Relaxed structures: LiPbBr3

In LiPbBr3, one Li atom in 6 was replaced by Na, Zn or Cd. All runs used one cell of 30 atoms, in which the atoms and the lattice relaxed.

Na substituting for Li in LiPbBr3 (P21/m), 1 in 6, relaxed in r2SCAN:
30
Lattice="7.3225 -4.467 0.0637 -0.195 4.4604 10.194 -7.3352 -8.955 -0.0466" pbc="T T T"
Br -5.433 -7.746 0.022
Br 1.778 -3.359 0.019
Br 1.991 -7.85 0.106
Pb -2.933 -7.808 1.722
Pb -2.833 -3.332 1.728
Pb 4.164 -3.364 1.888
Br -3.822 -5.544 3.445
Br 3.169 -5.712 3.512
Br 3.167 -0.994 3.512
Br -0.518 -7.685 3.587
Br 6.694 -3.583 3.618
Br -0.342 -3.371 3.598
Na 0.771 -10.142 3.805
Li 0.756 -5.587 4.171
Li 0.749 -1.158 4.151
Li -0.921 -3.383 6.14
Li -0.965 1.087 6.131
Li -0.973 -7.835 6.155
Br 0.166 -10.092 6.675
Br -3.444 -7.809 6.726
Br 0.224 -5.612 6.712
Br -3.367 -3.413 6.737
Br 3.906 -3.327 6.727
Br 0.214 -1.134 6.689
Pb -4.612 -5.605 8.386
Pb 2.826 -5.593 8.405
Pb 2.779 -1.107 8.424
Br -2.028 -1.138 10.07
Br -2.166 -5.721 10.175
Br 5.207 -0.973 10.192

Na substituting for Li in LiPbBr3 (P21/m), 1 in 6, relaxed in PBEsol (doubtful: it relaxed to a cell whose proportions differ from the given one's by over 8%):
30
Lattice="7.3372 -4.4143 0.0644 -0.1951 4.404 10.021 -7.3374 -8.8288 -0.0513" pbc="T T T"
Br -5.424 -7.632 0.029
Br 1.799 -3.325 0.035
Br 2.016 -7.757 0.118
Pb -2.927 -7.7 1.683
Pb -2.833 -3.281 1.699
Pb 4.168 -3.323 1.871
Br -3.782 -5.472 3.424
Br -0.525 -7.581 3.519
Br 3.181 -5.646 3.484
Br -0.347 -3.323 3.518
Br 3.175 -0.972 3.472
Br 6.693 -3.546 3.556
Na 0.816 -10.008 3.707
Li 0.764 -5.51 4.086
Li 0.757 -1.138 4.071
Li -0.925 -3.337 6.042
Li -0.968 1.074 6.049
Li -0.975 -7.729 6.067
Br 0.185 -9.955 6.576
Br -3.449 -7.696 6.577
Br 0.235 -5.534 6.61
Br -3.37 -3.37 6.596
Br 3.914 -3.278 6.574
Br 0.225 -1.121 6.592
Pb -4.613 -5.526 8.24
Pb 2.839 -5.516 8.243
Pb 2.789 -1.094 8.277
Br -2.043 -1.104 9.872
Br -2.171 -5.651 9.981
Br 5.205 -0.95 10.009

Zn substituting for Li in LiPbBr3 (P21/m), 1 in 6, relaxed in r2SCAN:
30
Lattice="6.8149 -4.4984 0.3265 0.1959 4.4908 10.6928 -6.8107 -8.9883 -0.32" pbc="T T T"
Br -5.064 -7.933 0.078
Br 1.805 -3.328 0.375
Br 1.733 -7.839 0.453
Pb -2.55 -7.885 1.568
Pb -2.485 -3.32 1.558
Pb 4.321 -3.366 1.867
Br -3.493 -5.586 3.637
Br 3.458 -5.589 3.707
Br 3.368 -1.152 3.656
Br -0.121 -3.429 3.759
Br -0.062 1.277 3.828
Br -0.061 -8.007 3.857
Li 0.993 -1.206 4.389
Zn 1.004 -10.113 4.517
Li 1.073 -5.584 4.454
Li -0.808 -3.373 6.237
Li -0.822 1.053 6.346
Li -0.785 -7.828 6.366
Br 0.303 -1.142 6.834
Br 0.357 -10.135 6.894
Br -3.183 -7.941 6.94
Br 0.286 -5.609 6.88
Br -3.205 -3.291 6.967
Br 3.595 -3.396 7.309
Pb -3.997 -5.617 8.71
Pb 2.608 -1.144 9.046
Pb 2.61 -5.613 9.086
Br -1.485 -5.522 10.331
Br -1.614 -1.128 10.28
Br 5.222 -1.195 10.56

Zn substituting for Li in LiPbBr3 (P21/m), 1 in 6, relaxed in PBEsol (doubtful: it relaxed to a cell whose proportions differ from the given one's by over 8%):
30
Lattice="6.888 -4.446 0.2307 0.053 4.4237 10.3791 -6.8724 -8.8653 -0.2137" pbc="T T T"
Br -5.135 -7.829 0.051
Br 1.785 -3.278 0.265
Br 1.785 -7.747 0.361
Pb -2.672 -7.775 1.626
Pb -2.533 -3.296 1.576
Pb 4.256 -3.339 1.816
Br 3.424 -5.562 3.624
Br -3.637 -5.498 3.562
Br -0.152 -3.382 3.632
Br 3.326 -1.144 3.607
Br -0.148 -7.888 3.7
Br -0.143 1.243 3.665
Li 1.034 -5.535 4.325
Li 0.943 -1.164 4.266
Zn 0.938 -9.976 4.38
Li -0.89 -3.325 6.08
Li -0.871 -7.742 6.211
Li -0.924 1.057 6.172
Br -3.276 -7.833 6.711
Br 0.206 -5.543 6.732
Br -3.297 -3.26 6.728
Br 0.218 -1.112 6.692
Br 0.298 -10.002 6.766
Br 3.558 -3.356 6.965
Pb -4.069 -5.546 8.49
Pb 2.603 -1.137 8.719
Pb 2.6 -5.552 8.757
Br -1.742 -1.16 10.065
Br -1.622 -5.482 10.158
Br 5.168 -1.152 10.24
